Computed properties of Mg2Cd2ZnSe5 (I-4m2)

Mg2Cd2ZnSe5 was derived from Mg2Cd2ZnTe5 (I-4m2; itself made from CdTe by substitution) by replacing Te by Se.

Method
r2SCAN: meta-GGA DFT (our DFT code), gave the structure
HSE06: hybrid DFT (VASP), at the r2SCAN geometry
PBEsol: plane-wave DFT (our DFT code), relaxed for itself

Computing times, on virtual CPUs of a shared AMD EPYC server
Method | k-points | One run
r2SCAN (our DFT code) | 6×6×6 | 1.7 min on 1 CPU
PBEsol (our DFT code) | 6×6×6 | 57 s on 1 CPU
r2SCAN+rVV10 (VASP) | 6×6×6 | not given
MVS (VASP) | 6×6×6 | not given
TPSSh (VASP) | 4×4×4 | not given
HSE06 (VASP) | 4×4×4 | not given
One run is the wall time to compute the 10-atom cell from scratch, at fixed geometry with those k-points, plus any analysis of its bands, orbitals and charges, which differs between methods.

For the thermal conductivity, force constants were fitted to randomly displaced supercells, with k-meshes of their own, for the phonons' Boltzmann equation with three-phonon, four-phonon and isotope scattering. The crystal is perfect, ordered and at its 0 K volume, and conduction and scattering by electrons are left out. With r2SCAN or PBEsol, half of about 90 measured crystals came within a fifth and nine in ten within a factor of 2, not counting the softest and most anharmonic, for which no value is given. A random alloy can conduct several times less than an ordered one, and tens of times less if its masses differ widely. A learned potential lacks long-range dipole forces, and is typically 10 to 25% from DFT.

Properties
Band gap (eV): r2SCAN gives 1.87, HSE06 gives 2.32, PBEsol gives 1.26
Formation energy (eV/atom): r2SCAN gives −1.049, PBEsol gives −0.834
Volume per atom (Å³): r2SCAN gives 26.54, PBEsol gives 26.13
Mean lattice thermal conductivity at 300 K (W/(m K)): r2SCAN gives 5.46

In r2SCAN the gap is direct; the valence edge is mainly Se p; the conduction edge is mainly Cd s and Se s.

Stability
At 0 K, r2SCAN finds no imaginary vibration at the zone centre.

Structure
Tetragonal, I-4m2 (No. 119), with a = 4.212 Å, c = 29.917 Å
Mg 4e (0, 0, 0.4059)
Zn 2a (0, 0, 0)
Cd 4e (0, 0, 0.1967)
Se 4f (0, 1/2, 0.1431), 4f (1/2, 0, 0.0446), 2d (1/2, 0, 1/4)